Relaxed structures: HgZn4Se2Te3

In HgZn4Se2Te3, every Zn atom was replaced by Be, Mg or Cd. Each began in the structure of HgZn4Se2Te3, and the atoms and the lattice relaxed within its symmetry.

HgZn4Se2Te3 (R3m), relaxed in HISS (our DFT code):
{"group": "R3m", "cell": {"a": 4.251, "c": 52.361}, "sites": [["Hg", "3a", 0, 0, 0.0942], ["Se", "3a", 0, 0, 0.0441], ["Se", "3a", 0, 0, 0.6506], ["Te", "3a", 0, 0, 0.2533], ["Te", "3a", 0, 0, 0.451], ["Te", "3a", 0, 0, 0.852], ["Zn", "3a", 0, 0, 0.3038], ["Zn", "3a", 0, 0, 0.5012], ["Zn", "3a", 0, 0, 0.6975], ["Zn", "3a", 0, 0, 0.9024]]}

HgZn4Se2Te3 (R3m), relaxed in LDA (SIESTA):
{"group": "R3m", "cell": {"a": 4.186, "c": 51.258}, "sites": [["Hg", "3a", 0, 0, 0.906], ["Se", "3a", 0, 0, 0.3498], ["Se", "3a", 0, 0, 0.9566], ["Te", "3a", 0, 0, 0.1479], ["Te", "3a", 0, 0, 0.549], ["Te", "3a", 0, 0, 0.7464], ["Zn", "3a", 0, 0, 0.0974], ["Zn", "3a", 0, 0, 0.3026], ["Zn", "3a", 0, 0, 0.4987], ["Zn", "3a", 0, 0, 0.6956]]}

HgBe4Se2Te3 (R3m), unstable to distortion according to a learned potential, relaxed in r2SCAN (our DFT code):
{"group": "R3m", "cell": {"a": 3.971, "c": 49.862}, "sites": [["Be", "3a", 0, 0, 0.3025], ["Be", "3a", 0, 0, 0.5047], ["Be", "3a", 0, 0, 0.6938], ["Be", "3a", 0, 0, 0.9035], ["Hg", "3a", 0, 0, 0.0921], ["Se", "3a", 0, 0, 0.04], ["Se", "3a", 0, 0, 0.6491], ["Te", "3a", 0, 0, 0.2536], ["Te", "3a", 0, 0, 0.4561], ["Te", "3a", 0, 0, 0.8546]]}

HgBe4Se2Te3 (R3m), unstable to distortion according to a learned potential, relaxed in PBEsol (our DFT code):
{"group": "R3m", "cell": {"a": 3.936, "c": 49.438}, "sites": [["Be", "3a", 0, 0, 0.0964], ["Be", "3a", 0, 0, 0.3061], ["Be", "3a", 0, 0, 0.4952], ["Be", "3a", 0, 0, 0.6974], ["Hg", "3a", 0, 0, 0.9081], ["Se", "3a", 0, 0, 0.351], ["Se", "3a", 0, 0, 0.9602], ["Te", "3a", 0, 0, 0.1454], ["Te", "3a", 0, 0, 0.5438], ["Te", "3a", 0, 0, 0.7464]]}

HgBe4Se2Te3 (R3m), unstable to distortion according to a learned potential, relaxed in HISS (our DFT code):
{"group": "R3m", "cell": {"a": 3.954, "c": 49.486}, "sites": [["Be", "3a", 0, 0, 0.0965], ["Be", "3a", 0, 0, 0.3061], ["Be", "3a", 0, 0, 0.4954], ["Be", "3a", 0, 0, 0.6975], ["Hg", "3a", 0, 0, 0.9077], ["Se", "3a", 0, 0, 0.3509], ["Se", "3a", 0, 0, 0.9597], ["Te", "3a", 0, 0, 0.1456], ["Te", "3a", 0, 0, 0.5442], ["Te", "3a", 0, 0, 0.7465]]}

HgMg4Se2Te3 (R3m), relaxed in HISS (our DFT code):
{"group": "R3m", "cell": {"a": 4.435, "c": 54.272}, "sites": [["Hg", "3a", 0, 0, 0.0942], ["Mg", "3a", 0, 0, 0.3057], ["Mg", "3a", 0, 0, 0.4988], ["Mg", "3a", 0, 0, 0.6995], ["Mg", "3a", 0, 0, 0.9022], ["Se", "3a", 0, 0, 0.0453], ["Se", "3a", 0, 0, 0.6521], ["Te", "3a", 0, 0, 0.2542], ["Te", "3a", 0, 0, 0.4473], ["Te", "3a", 0, 0, 0.8507]]}

HgCd4Se2Te3 (R3m), relaxed in r2SCAN (our DFT code):
{"group": "R3m", "cell": {"a": 4.524, "c": 55.301}, "sites": [["Cd", "3a", 0, 0, 0.3049], ["Cd", "3a", 0, 0, 0.4984], ["Cd", "3a", 0, 0, 0.7001], ["Cd", "3a", 0, 0, 0.9016], ["Hg", "3a", 0, 0, 0.0953], ["Se", "3a", 0, 0, 0.0468], ["Se", "3a", 0, 0, 0.6519], ["Te", "3a", 0, 0, 0.2535], ["Te", "3a", 0, 0, 0.4473], ["Te", "3a", 0, 0, 0.8504]]}

HgCd4Se2Te3 (R3m), relaxed in HISS (our DFT code):
{"group": "R3m", "cell": {"a": 4.499, "c": 55.05}, "sites": [["Cd", "3a", 0, 0, 0.3048], ["Cd", "3a", 0, 0, 0.4983], ["Cd", "3a", 0, 0, 0.7002], ["Cd", "3a", 0, 0, 0.9015], ["Hg", "3a", 0, 0, 0.0954], ["Se", "3a", 0, 0, 0.0471], ["Se", "3a", 0, 0, 0.6519], ["Te", "3a", 0, 0, 0.2534], ["Te", "3a", 0, 0, 0.4471], ["Te", "3a", 0, 0, 0.8503]]}

HgCd4Se2Te3 (R3m), relaxed in LDA (SIESTA):
{"group": "R3m", "cell": {"a": 4.416, "c": 53.795}, "sites": [["Cd", "3a", 0, 0, 0.0984], ["Cd", "3a", 0, 0, 0.2999], ["Cd", "3a", 0, 0, 0.5017], ["Cd", "3a", 0, 0, 0.6946], ["Hg", "3a", 0, 0, 0.9048], ["Se", "3a", 0, 0, 0.3483], ["Se", "3a", 0, 0, 0.9535], ["Te", "3a", 0, 0, 0.1496], ["Te", "3a", 0, 0, 0.5529], ["Te", "3a", 0, 0, 0.7463]]}

HgCd4Se2Te3 (R3m), held on the lattice of HgZn4Se2Te3, relaxed in r2SCAN (our DFT code):
{"group": "R3m", "cell": {"a": 4.258, "c": 52.524}, "sites": [["Cd", "3a", 0, 0, 0.0984], ["Cd", "3a", 0, 0, 0.2997], ["Cd", "3a", 0, 0, 0.502], ["Cd", "3a", 0, 0, 0.6943], ["Hg", "3a", 0, 0, 0.906], ["Se", "3a", 0, 0, 0.3482], ["Se", "3a", 0, 0, 0.9543], ["Te", "3a", 0, 0, 0.1491], ["Te", "3a", 0, 0, 0.5526], ["Te", "3a", 0, 0, 0.7455]]}

HgCd4Se2Te3 (R3m), held on the lattice of HgZn4Se2Te3, relaxed in HISS (our DFT code):
{"group": "R3m", "cell": {"a": 4.251, "c": 52.361}, "sites": [["Cd", "3a", 0, 0, 0.0985], ["Cd", "3a", 0, 0, 0.2997], ["Cd", "3a", 0, 0, 0.502], ["Cd", "3a", 0, 0, 0.6945], ["Hg", "3a", 0, 0, 0.9056], ["Se", "3a", 0, 0, 0.3481], ["Se", "3a", 0, 0, 0.9539], ["Te", "3a", 0, 0, 0.1493], ["Te", "3a", 0, 0, 0.5527], ["Te", "3a", 0, 0, 0.7457]]}
